Orthorhombic TiNb3Ir4Co4 from first principles

TiNb3Ir4Co4 was derived from NbRuCo (P63/mmc) by replacing Ru by Ir, then replacing 25% of the Nb by Ti in an ordered pattern.

Method
We optimised the atoms and lattice with plane-wave r2SCAN in our DFT code, keeping the symmetry. We then ran the hybrid HSE06 (our DFT code) on the result. For comparison we relaxed it with PBEsol (our DFT code).

Computing times, on virtual CPUs of a shared AMD EPYC server
Method | k-points | One run
r2SCAN (our DFT code) | 9×9×9 | 3.7 min on 2 CPUs
r2SCAN (VASP) | 9×9×9 | not given
PBEsol (our DFT code) | 9×9×9 | 2.3 min on 2 CPUs
r2SCAN (our DFT code, second run) | 9×9×9 | 1.9 min on 2 CPUs
HSE06 (our DFT code) | 9×9×9 | 2.1 min on 16 CPUs
One run is the wall time to compute the 12-atom cell from scratch, at fixed geometry with those k-points, plus any analysis of its bands, orbitals and charges, which differs between methods.

The properties listed below are for a state with no moment on Co. HSE06 tends to make a metal's bands too wide and its moments too large, so a GGA is often nearer to measurement. The density of states is a broadened average over interpolated bands, and can be 20% or more from the value at the Fermi level itself. The k-mesh alone can make changes of about 3% in the density of states, so its trend here is hardly resolved.

Structure
data_TiNb3Ir4Co4
_symmetry_space_group_name_H-M 'Imm2'
_symmetry_Int_Tables_number 44
_cell_length_a 4.205
_cell_length_b 10.675
_cell_length_c 7.283
_cell_angle_alpha 90
_cell_angle_beta 90
_cell_angle_gamma 90
loop_
_atom_site_label
_atom_site_fract_x
_atom_site_fract_y
_atom_site_fract_z
Co1 0 0.2503 0.6665
Co2 0 0 0.3303
Co3 0 0.5 0.3368
Ti1 0.5 0 0.1672
Nb1 0 0 0.6663
Nb2 0 0.2506 0.3332
Ir1 0 0.3753 0.9985
Ir2 0 0.1243 0.0014

Stability
At 0 K, PBEsol finds no imaginary vibration at the zone centre, though the machine-learned potential SevenNet-0 finds it unstable, with imaginary vibration at the zone centre (down to 38i cm⁻¹). Its r2SCAN energy of mixing from NbIrCo and TiIrCo in the P63/mmc structure is −5 meV/atom.

Properties
Property | Method and value
Formation energy (eV/atom) | r2SCAN gives −0.416, PBEsol gives −0.474
Volume per atom (Å³) | r2SCAN gives 13.62, PBEsol gives 13.44
Density of states within 0.4 eV of E_F (states/eV per atom) | r2SCAN gives 0.68, HSE06 gives 0.50, PBEsol gives 0.71

It has no band gap in r2SCAN, and the states at the Fermi level are mainly Co d and Ir d. It has none in HSE06 either.